Tetragonal Sn4ZnTe5 from first principles

The starting structure is that of PbSn4Te5 (I4/mmm), with Pb replaced by Zn.

Method
VASP relaxed the cell in PBEsol, with PBE PAW potentials (Zn, Sn_d, Te), a 450 eV cutoff, Gaussian smearing of 0.1 eV. A copy was also relaxed with the machine-learned potential MACE-MPA-0.

Computing times, on virtual CPUs of a shared server
Method | k-points | One run
PBEsol (VASP) | 7×7×7 | 5.5 min on 4 CPUs
MACE-MPA-0 | n/a | under 1 s on 1 CPU
One run is the wall time to compute the 10-atom cell from scratch, at fixed geometry with those k-points, plus any analysis of its bands, orbitals and charges, which differs between methods.

A machine-learned potential finds that this structure, once disturbed, distorts and gains at least 26 meV per atom. The density of states is a broadened average over interpolated bands, and can be 20% or more from the value at the Fermi level itself.

Structure
data_Sn4ZnTe5
_symmetry_space_group_name_H-M 'I4/mmm'
_symmetry_Int_Tables_number 139
_cell_length_a 4.388
_cell_length_b 4.388
_cell_length_c 30.614
_cell_angle_alpha 90
_cell_angle_beta 90
_cell_angle_gamma 90
loop_
_atom_site_label
_atom_site_fract_x
_atom_site_fract_y
_atom_site_fract_z
Zn1 0 0 0
Sn1 0 0 0.4024
Sn2 0 0 0.1977
Te1 0 0 0.0931
Te2 0 0 0.5
Te3 0 0 0.3

Stability
At 0 K, MACE-MPA-0 finds it unstable, with imaginary vibration at the zone centre (down to 89i cm⁻¹).

Properties
Property | Method and value
Formation energy (eV/atom) | PBEsol gives −0.233, MACE-MPA-0 gives −0.266
Volume per atom (Å³) | PBEsol gives 29.48, MACE-MPA-0 gives 31.15
Bulk modulus (GPa) | MACE-MPA-0 gives 37
Density of states at E_F (states/eV per atom) | PBEsol gives 0.17

It has no band gap in PBEsol.